Hexagonal Zr2P2S from first principles

This crystal was derived from Hf2N2S (P63/mmc; itself made from Zr2N2S by substitution) by replacing Hf by Zr, then replacing N by P.

Method
VASP relaxed the cell in PBEsol, with PBE PAW potentials (P, S, Zr_sv), a 520 eV cutoff, Gaussian smearing of 0.1 eV. A copy was also relaxed with the machine-learned potential PET-MAD-S 1.6.

Computing times, on virtual CPUs of a shared server
Method | k-points | One run
PBEsol (VASP) | 9×9×2 | 2.4 min on 1 CPU
r2SCAN (VASP) | 9×9×2 | 8.2 min on 2 CPUs
PET-MAD-S 1.6 | n/a | under 1 s on 1 CPU
One run is the wall time to compute the 10-atom cell from scratch, at fixed geometry with those k-points, plus any analysis of its bands, orbitals and charges, which differs between methods.

The cell's proportions changed by 23% as it relaxed. A machine-learned potential finds that this structure, once disturbed, distorts and gains at least 188 meV per atom. The density of states is a broadened average over interpolated bands, and can be 20% or more from the value at the Fermi level itself. The formation energy's elemental references include orthorhombic P and the S8 molecule.

Properties
Method | Formation energy (eV/atom) | Volume per atom (Å³) | Density of states at E_F (states/eV per atom)
PBEsol | −0.872 | 20.29 | 0.06
PET-MAD-S 1.6 | −1.060 | 21.34 | n/a

It has no band gap in PBEsol, and the states at the Fermi level are mainly Zr d. Local-orbital PBE in the program CP2K has no result, as its relaxation didn't settle in 14 steps.

Stability
At 0 K, PET-MAD-S 1.6 finds it unstable against strain.

Structure
data_Zr2P2S
_symmetry_space_group_name_H-M 'P63/mmc'
_symmetry_Int_Tables_number 194
_cell_length_a 4.338
_cell_length_b 4.338
_cell_length_c 12.448
_cell_angle_alpha 90
_cell_angle_beta 90
_cell_angle_gamma 120
loop_
_atom_site_label
_atom_site_fract_x
_atom_site_fract_y
_atom_site_fract_z
P1 0.3333 0.6667 0.0901
S1 0 0 0.25
Zr1 0.6667 0.3333 0.1151